Crystal record: KCu4P3 (R-3m)

KCu4P3 was modelled from KZn4P3 (R-3m) by replacing Zn by Cu.

Method
Structure relaxed by r2SCAN in our DFT code. Relaxed separately: the hybrid HSE06 (our DFT code), PBEsol (our DFT code) and the machine-learned potential PET-OMat-S.

Computing times, on virtual CPUs of a shared AMD EPYC server
Method | k-points | One run
r2SCAN (our DFT code) | 10×10×10 | 89 s on 1 CPU
PBEsol (our DFT code) | 10×10×10 | 62 s on 1 CPU
TPSS (VASP) | 10×10×10 | not given
MVS (VASP) | 10×10×10 | not given
HSE12s (our DFT code) | 10×10×10 | 50 s on 16 CPUs
HSE06 (our DFT code) | 10×10×10 | 46 s on 16 CPUs
PET-OMat-S | n/a | under 1 s on 1 CPU
One run is the wall time to compute the 8-atom cell from scratch, at fixed geometry with those k-points, plus any analysis of its bands, orbitals and charges, which differs between methods.

The formation energy's elemental references include orthorhombic P. HSE06 tends to make a metal's bands too wide and its moments too large, so a GGA is often nearer to measurement. The density of states is a broadened average over interpolated bands, and can be 20% or more from the value at the Fermi level itself.

Properties
Property | r2SCAN | HSE06 | PBEsol | PET-OMat-S
Formation energy (eV/atom) | −0.174 | −0.062 | −0.136 | −0.122
Volume per atom (Å³) | 17.28 | 17.62 | 16.88 | 17.59
Bulk modulus (GPa) | n/a | n/a | 70 | 63
Density of states at E_F (states/eV per atom) | 0.44 | 0.37 | 0.45 | n/a
Shear modulus (GPa) | n/a | n/a | 30 | 27
Debye temperature from elasticity (K) | n/a | n/a | 324 | 310
Highest phonon at Γ (cm⁻¹) | 339 | n/a | 342 | 320

It has no band gap in r2SCAN, and the states at the Fermi level are mainly P p and Cu d. It has none in HSE12s or HSE06 either.

Stability
At 0 K, r2SCAN finds no imaginary vibration at the zone centre.

Structure
The crystal is trigonal (R-3m). Its primitive cell in fractional coordinates:
a, b, c = 3.837, 3.837, 11.068 Å; α, β, γ = 90°, 99.98°, 120°
P 0 0.5 0.5
P 0.5206 0.2603 0.7809
P 0.4794 0.7397 0.2191
K 0 0 0
Cu 0.3827 0.1914 0.5741
Cu 0.6173 0.8086 0.4259
Cu 0.8491 0.4246 0.2737
Cu 0.1509 0.5754 0.7263